Relaxed structures: PdPtNi4B2

In PdPtNi4B2, a fraction x of the Pt atoms was replaced by Co. Every composition used one cell of 16 atoms with 2 of these sites, and the atoms and the lattice relaxed.

PdPtNi4B2 (Pm), relaxed in r2SCAN:
{"group": "Pm", "cell": {"a": 2.954, "b": 6.764, "c": 4.393, "beta": 109.64}, "sites": [["B", "1a", 0.7241, 0, 0.4481], ["B", "1b", 0.2747, 0.5, 0.5495], ["Ni", "2c", 0.1457, 0.1824, 0.2914], ["Ni", "2c", 0.8547, 0.3157, 0.7095], ["Pd", "1a", 0.4287, 0, 0.8575], ["Pt", "1b", 0.5717, 0.5, 0.1432]]}

PdPtNi4B2 (Pm), relaxed in PBEsol:
{"group": "Pm", "cell": {"a": 2.958, "b": 6.73, "c": 4.365, "beta": 109.8}, "sites": [["B", "1a", 0.7258, 0, 0.4516], ["B", "1b", 0.2738, 0.5, 0.5476], ["Ni", "2c", 0.1451, 0.183, 0.2901], ["Ni", "2c", 0.855, 0.3149, 0.71], ["Pd", "1a", 0.4291, 0, 0.8583], ["Pt", "1b", 0.5712, 0.5, 0.1422]]}

CoPd2PtNi8B4 (Cm), spin-polarized, relaxed in PBEsol:
{"group": "Cm", "cell": {"a": 5.746, "b": 13.473, "c": 4.346, "beta": 109.1}, "sites": [["B", "2a", 0.257, 0, 0.5472], ["B", "2a", 0.2602, 0.5, 0.5233], ["B", "4b", 0.487, 0.2435, 0.4471], ["Co", "2a", 0.4191, 0.5, 0.1609], ["Ni", "4b", 0.044, 0.0899, 0.7227], ["Ni", "4b", 0.0633, 0.4086, 0.7123], ["Ni", "4b", 0.1837, 0.1553, 0.2923], ["Ni", "4b", 0.2105, 0.343, 0.2851], ["Pd", "4b", 0.3391, 0.2464, 0.8556], ["Pt", "2a", 0.4086, 0, 0.1385]]}

CoPdNi4B2 (Pm), spin-polarized, relaxed in r2SCAN:
{"group": "Pm", "cell": {"a": 2.864, "b": 6.687, "c": 4.334, "beta": 109.29}, "sites": [["B", "1a", 0.7235, 0, 0.4466], ["B", "1b", 0.2642, 0.5, 0.5287], ["Co", "1b", 0.5743, 0.5, 0.149], ["Ni", "2c", 0.1444, 0.1927, 0.2886], ["Ni", "2c", 0.86, 0.3217, 0.7203], ["Pd", "1a", 0.4292, 0, 0.8579]]}

CoPdNi4B2 (Pm), spin-polarized, relaxed in PBEsol:
{"group": "Pm", "cell": {"a": 2.797, "b": 6.758, "c": 4.31, "beta": 108.93}, "sites": [["B", "1a", 0.7213, 0, 0.4426], ["B", "1b", 0.2609, 0.5, 0.5217], ["Co", "1b", 0.5772, 0.5, 0.1541], ["Ni", "2c", 0.1439, 0.194, 0.2878], ["Ni", "2c", 0.8629, 0.3235, 0.7258], ["Pd", "1a", 0.4271, 0, 0.8544]]}
